Computed properties of HfTa4C4 (I4/m)

HfTa4C4 was modelled from HfZr4N4 (I4/m) by replacing Zr by Ta, then replacing N by C.

r2SCAN: meta-GGA DFT (VASP), gave the structure
PET-OMAD-S: machine-learned potential, relaxed for itself

Computing times, on virtual CPUs of a shared Intel Xeon server
Method | k-points | One run
r2SCAN (VASP) | 8×8×8 | 3.2 min on 4 CPUs
PET-OMAD-S | n/a | under 1 s on 1 CPU
One run is the wall time to compute the 9-atom cell from scratch, at fixed geometry with those k-points, plus any analysis of its bands, orbitals and charges, which differs between methods.

The formation energy's elemental references include diamond-cubic C. The density of states is a broadened average over interpolated bands, and can be 20% or more from the value at the Fermi level itself.

The crystal is tetragonal (I4/m). Its primitive cell in JSON:
{"lattice_angstrom": [[-3.5612, 3.5612, 2.222], [3.5612, -3.5612, 2.222], [3.5612, 3.5612, -2.222]], "species": ["C", "C", "C", "C", "Ta", "Ta", "Ta", "Ta", "Hf"], "fractional": [[0.0995, 0.6968, 0.7964], [0.9005, 0.3032, 0.2036], [0.3032, 0.0995, 0.4027], [0.6968, 0.9005, 0.5973], [0.1855, 0.3873, 0.5728], [0.8145, 0.6127, 0.4272], [0.6127, 0.1855, 0.7982], [0.3873, 0.8145, 0.2018], [0.0, 0.0, 0.0]]}

Property | Method and value
Formation energy (eV/atom) | r2SCAN gives −0.790, PET-OMAD-S gives −0.754
Volume per atom (Å³) | r2SCAN gives 12.52, PET-OMAD-S gives 12.26
Bulk modulus (GPa) | PET-OMAD-S gives 239
Density of states within 0.4 eV of E_F (states/eV per atom) | r2SCAN gives 0.37

It has no band gap in r2SCAN, and the states at the Fermi level are mainly Ta d and Hf d.

At 0 K, PET-OMAD-S finds no imaginary vibration in a supercell of 72 atoms.